Cubic LiAc2OsSe6 from first principles

LiAc2OsSe6 was derived from NaAc2FeO6 (Fm-3m) by replacing O by Se, then replacing Fe by Os, then replacing Na by Li.

Method
Structure relaxed by r2SCAN in our DFT code. Also run on that structure: the hybrid HSE06 (our DFT code). Relaxed separately: PBEsol (VASP) and the machine-learned potential SevenNet-0.

Computing times, on virtual CPUs of a shared AMD EPYC server
Method | k-points | One run
r2SCAN (our DFT code) | 5×5×5 | 45 s on 1 CPU
r2SCAN (VASP) | 5×5×5 | not given
PBEsol (VASP) | 5×5×5 | not given
TPSS (VASP) | 5×5×5 | not given
HSE06 (our DFT code) | 5×5×5 | 73 s on 8 CPUs
SevenNet-0 | n/a | under 1 s on 1 CPU
One run is the wall time to compute the 10-atom cell from scratch, at fixed geometry with those k-points, plus any analysis of its bands, orbitals and charges, which differs between methods.

A machine-learned potential finds that this structure, once disturbed, distorts and gains at least 128 meV per atom. HSE06 tends to make a metal's bands too wide and its moments too large, so a GGA is often nearer to measurement. The density of states is a broadened average over interpolated bands, and can be 20% or more from the value at the Fermi level itself.

Structure
The crystal is cubic (Fm-3m). Its primitive cell in extended XYZ format, in Å:
10
Lattice="0 4.9351 4.9351 4.9351 0 4.9351 4.9351 4.9351 0" pbc="T T T"
Se 2.483 4.935 4.935
Se 7.387 4.935 4.935
Se 4.935 2.483 4.935
Se 4.935 7.387 4.935
Se 4.935 4.935 2.483
Se 4.935 4.935 7.387
Li 0 0 0
Os 4.935 4.935 4.935
Ac 2.468 2.468 2.468
Ac 7.403 7.403 7.403

Properties
Formation energy (eV/atom): r2SCAN gives −1.176, PBEsol gives −1.000, SevenNet-0 gives −0.996
Volume per atom (Å³): r2SCAN gives 24.04, PBEsol gives 23.09, SevenNet-0 gives 24.53
Density of states at E_F (states/eV per atom): r2SCAN gives 0.90, HSE06 gives 0.80, PBEsol gives 0.94
Highest phonon at Γ (cm⁻¹): SevenNet-0 gives 291

It has no band gap in r2SCAN, and the states at the Fermi level are mainly Se p and Os d. It has none in HSE06 either. LDA in our DFT code disagrees on the highest TO phonon at Γ, giving 388 cm⁻¹.

Stability
At 0 K, LDA in our DFT code finds it unstable, with imaginary vibration at the zone centre (down to 81i cm⁻¹).